Relaxed structures: Pt2Si

The amount of Cr in Pt2Si was varied, by putting it in place of one Si atom (site 1 of 2) in cells of 27 and 18 atoms. In each cell the atoms and the lattice relaxed.

Cr substituting for Si (site 1 of 2) in Pt2Si (P-62m), 11.1% Cr, spin-polarized, relaxed in PBEsol (our DFT code):
{"group": "R3m", "cell": {"a": 11.417, "c": 10.378}, "sites": [["Cr", "3a", 0, 0, 0.6372], ["Pt", "9b", 0.0704, 0.5352, 0.3255], ["Pt", "9b", 0.0861, 0.543, 0.6633], ["Pt", "9b", 0.0914, 0.5457, 0.0184], ["Pt", "9b", 0.1768, 0.0884, 0.8212], ["Pt", "9b", 0.1794, 0.0897, 0.1746], ["Pt", "9b", 0.2156, 0.1078, 0.5115], ["Si", "3a", 0, 0, 0.3632], ["Si", "3a", 0, 0, 0.9988], ["Si", "18c", 0.0045, 0.3461, 0.4929]]}

Cr substituting for Si (site 1 of 2) in Pt2Si (P-62m), 11.1% Cr, spin-polarized, relaxed in BEEF-vdW (VASP) (doubtful: the cells may differ in a second way, such as a distortion that only some of them made, so their differences needn't come from the stated change):
{"group": "R3m", "cell": {"a": 11.535, "c": 10.669}, "sites": [["Cr", "3a", 0, 0, 0.6352], ["Pt", "9b", 0.0678, 0.5339, 0.3267], ["Pt", "9b", 0.0861, 0.5431, 0.6629], ["Pt", "9b", 0.0918, 0.5459, 0.0209], ["Pt", "9b", 0.1764, 0.0882, 0.8223], ["Pt", "9b", 0.1786, 0.0893, 0.1758], ["Pt", "9b", 0.2185, 0.1092, 0.5124], ["Si", "3a", 0, 0, 0.3647], ["Si", "3a", 0, 0, 0.9989], ["Si", "18c", 0.005, 0.3471, 0.4897]]}

Cr substituting for Si (site 1 of 2) in Pt2Si (P-62m), 11.1% Cr, spin-polarized, relaxed in r2SCAN (VASP) (doubtful):
{"group": "R3m", "cell": {"a": 11.365, "c": 10.759}, "sites": [["Cr", "3a", 0, 0, 0.6467], ["Pt", "9b", 0.0711, 0.5355, 0.3327], ["Pt", "9b", 0.0867, 0.5433, 0.6681], ["Pt", "9b", 0.0899, 0.5449, 0.0189], ["Pt", "9b", 0.1807, 0.0904, 0.1783], ["Pt", "9b", 0.1818, 0.0909, 0.8312], ["Pt", "9b", 0.2131, 0.1065, 0.512], ["Si", "3a", 0, 0, 0.0003], ["Si", "3a", 0, 0, 0.3611], ["Si", "18c", 0.0024, 0.3434, 0.478]]}

Cr substituting for Si (site 1 of 2) in Pt2Si (P-62m), 11.1% Cr, spin-polarized, relaxed in HSE06 (our DFT code) (doubtful):
{"group": "R3m", "cell": {"a": 11.357, "c": 10.61}, "sites": [["Cr", "3a", 0, 0, 0.6423], ["Pt", "9b", 0.0698, 0.5349, 0.331], ["Pt", "9b", 0.0856, 0.5428, 0.6648], ["Pt", "9b", 0.0896, 0.5448, 0.0179], ["Pt", "9b", 0.1792, 0.0896, 0.1757], ["Pt", "9b", 0.1807, 0.0904, 0.8284], ["Pt", "9b", 0.2136, 0.1068, 0.5096], ["Si", "3a", 0, 0, 0.3595], ["Si", "3a", 0, 0, 0.9983], ["Si", "18c", 0.0032, 0.3446, 0.4862]]}

Cr substituting for Si (site 1 of 2) in Pt2Si (P-62m), 16.7% Cr, spin-polarized, relaxed in PBEsol (our DFT code):
{"group": "P31m", "cell": {"a": 6.607, "c": 6.888}, "sites": [["Cr", "1a", 0, 0, 0.4996], ["Pt", "3c", 0, 0.2844, 0.2497], ["Pt", "3c", 0, 0.2847, 0.7481], ["Pt", "3c", 0, 0.6196, 0.4989], ["Pt", "3c", 0, 0.6262, 0.999], ["Si", "1a", 0, 0, 0.9991], ["Si", "2b", "1/3", "2/3", 0.2501], ["Si", "2b", "1/3", "2/3", 0.7569]]}

Cr substituting for Si (site 1 of 2) in Pt2Si (P-62m), 16.7% Cr, spin-polarized, relaxed in BEEF-vdW (VASP) (doubtful):
{"group": "P31m", "cell": {"a": 6.549, "c": 7.463}, "sites": [["Cr", "1a", 0, 0, 0.4881], ["Pt", "3c", 0, 0.2778, 0.7401], ["Pt", "3c", 0, 0.2826, 0.2327], ["Pt", "3c", 0, 0.6059, 0.4918], ["Pt", "3c", 0, 0.6218, 0.9882], ["Si", "1a", 0, 0, 0.9942], ["Si", "2b", "1/3", "2/3", 0.2916], ["Si", "2b", "1/3", "2/3", 0.7881]]}

Cr substituting for Si (site 1 of 2) in Pt2Si (P-62m), 16.7% Cr, spin-polarized, relaxed in r2SCAN (VASP) (doubtful):
{"group": "P31m", "cell": {"a": 6.481, "c": 7.446}, "sites": [["Cr", "1a", 0, 0, 0.4883], ["Pt", "3c", 0, 0.281, 0.7378], ["Pt", "3c", 0, 0.2858, 0.2302], ["Pt", "3c", 0, 0.6055, 0.4901], ["Pt", "3c", 0, 0.6257, 0.986], ["Si", "1a", 0, 0, 0.9942], ["Si", "2b", "1/3", "2/3", 0.2986], ["Si", "2b", "1/3", "2/3", 0.794]]}

Cr substituting for Si (site 1 of 2) in Pt2Si (P-62m), 16.7% Cr, spin-polarized, relaxed in HSE06 (our DFT code) (doubtful):
{"group": "P31m", "cell": {"a": 6.492, "c": 7.294}, "sites": [["Cr", "1a", 0, 0, 0.4953], ["Pt", "3c", 0, 0.2812, 0.7415], ["Pt", "3c", 0, 0.282, 0.2335], ["Pt", "3c", 0, 0.6051, 0.4905], ["Pt", "3c", 0, 0.6237, 0.9884], ["Si", "1a", 0, 0, 0.9946], ["Si", "2b", "1/3", "2/3", 0.2886], ["Si", "2b", "1/3", "2/3", 0.7856]]}
